CdHg4S5 (I-4)

CdHg4S5 was built from CdHg4Te5 (I-4; itself made from HgTe by substitution) by replacing Te by S.

Method
Our DFT code relaxed the cell in r2SCAN, with our DFT code's soft PAW datasets, plane waves to 500 eV, Gaussian smearing of 0.02 eV. That geometry also served for the hybrid HSE06 (VASP).

Computing times, on virtual CPUs of a shared Intel Xeon server
Method | k-points | One run
r2SCAN (our DFT code) | 4×4×4 | 93 s on 1 CPU
TASK (GPAW) | 4×4×4 | not given
HSE06 (VASP) | 2×2×2 | not given
One run is the wall time to compute the 10-atom cell from scratch, at fixed geometry with those k-points, plus any analysis of its bands, orbitals and charges, which differs between methods.

Spin-orbit coupling is left out of the properties listed below, though the crystal holds Hg. The formation energy's elemental references include the S8 molecule. For the thermal conductivity, force constants were fitted to randomly displaced supercells, with k-meshes of their own, for the phonons' Boltzmann equation with three-phonon, four-phonon and isotope scattering. The crystal is perfect, ordered and at its 0 K volume, and conduction and scattering by electrons are left out. With r2SCAN or PBEsol, half of about 90 measured crystals came within a fifth and nine in ten within a factor of 2, not counting the softest and most anharmonic, for which no value is given. Heat that tunnels between modes is added, by Wigner's formula. Where a gap was too narrow for Born charges, long-range dipole forces are left out, which in tests changed a value by up to about 10%. Where vibrations are sensitive to thermal motion, as here, PBEsol has typically come out a sixth too low. A random alloy can conduct several times less than an ordered one, and tens of times less if its masses differ widely.

Properties
Method | Band gap (eV) | Formation energy (eV/atom) | Volume per atom (Å³) | Mean lattice thermal conductivity at 300 K (W/(m K))
r2SCAN | 0.13 | −0.345 | 25.90 | 0.639
HSE06 | 0.76 | n/a | n/a | n/a

The r2SCAN gap is so narrow that the bands may be crossed or inverted. PBEsol in our DFT code disagrees on the mean lattice thermal conductivity at 300 K, giving 1.173 W/(m K).

Stability
At 0 K, r2SCAN finds no imaginary vibration at the zone centre.

Structure
data_CdHg4S5
_symmetry_space_group_name_H-M 'I-4'
_symmetry_Int_Tables_number 82
_cell_length_a 9.356
_cell_length_b 9.356
_cell_length_c 5.918
_cell_angle_alpha 90
_cell_angle_beta 90
_cell_angle_gamma 90
loop_
_atom_site_label
_atom_site_fract_x
_atom_site_fract_y
_atom_site_fract_z
Cd1 0 0 0.5
S1 0.1988 0.0992 0.2519
S2 0 0.5 0.25
Hg1 0.7004 0.1002 0.0003